Relaxed structures: LiC2HO2

Films of LiC2HO2 with (010) faces were cut to different thicknesses. Each has the bulk's composition, and bare surfaces. The in-plane lattice was held at the bulk's, and all atoms relaxed.

The (010) surface of LiC2HO2 (P-1), 9.4 Å film, relaxed in r2SCAN (VASP):
24
Lattice="3.3149 0.0133 0 -0.5017 7.434 0 0 0 20.7846" pbc="T T F"
H 2.127 1.168 6.524
O 1.076 3.465 6.806
Li 0.809 5.301 6.812
O 2.459 6.248 7.162
C 2.154 1.521 7.549
C 1.638 2.898 7.777
C 2.595 6.796 8.31
C 2.599 0.738 8.534
O 1.75 3.421 8.944
O -0.136 6.2 9.273
H 2.623 1.095 9.558
Li 0.071 4.246 9.61
H 1.308 2.286 11.226
Li 0.043 6.555 11.175
O 0.25 4.601 11.512
O 1.68 7.394 11.84
C 1.332 2.643 12.251
C 0.834 4.019 12.475
C 2.293 0.483 13.008
C 1.777 1.86 13.236
O 0.971 4.567 13.623
Li 2.62 5.514 13.972
O 2.354 7.35 13.978
H 1.804 2.213 14.261

The (010) surface of LiC2HO2 (P-1), 14.1 Å film, relaxed in r2SCAN (VASP):
36
Lattice="3.3149 0.0133 0 -0.5017 7.434 0 0 0 25.4899" pbc="T T F"
H 2.17 1.167 6.517
O 1.118 3.467 6.79
Li 0.864 5.307 6.795
O 2.512 6.247 7.167
C 2.186 1.52 7.542
C 1.67 2.898 7.765
C 2.626 6.797 8.317
C 2.622 0.738 8.531
O 1.772 3.42 8.934
O -0.124 6.204 9.292
H 2.635 1.097 9.555
Li 0.099 4.246 9.605
H 1.307 2.296 11.223
Li 0.001 6.511 11.211
O 0.236 4.593 11.495
O 1.648 7.388 11.856
C 1.304 2.644 12.251
C 0.788 4.018 12.48
C 2.243 0.481 13.01
C 1.727 1.855 13.239
O 0.881 4.545 13.634
O 2.294 7.34 13.995
H 1.724 2.203 14.267
Li 2.529 5.422 14.279
Li 2.933 0.253 15.885
H 0.396 3.401 15.935
O 2.654 5.729 16.198
O 1.259 1.079 16.556
C 0.409 3.761 16.959
C -0.096 5.136 17.173
C 1.362 1.601 17.725
C 0.845 2.979 17.948
O 0.018 5.686 18.323
O 1.913 1.032 18.7
Li 1.666 6.626 18.694
H 0.862 3.332 18.973
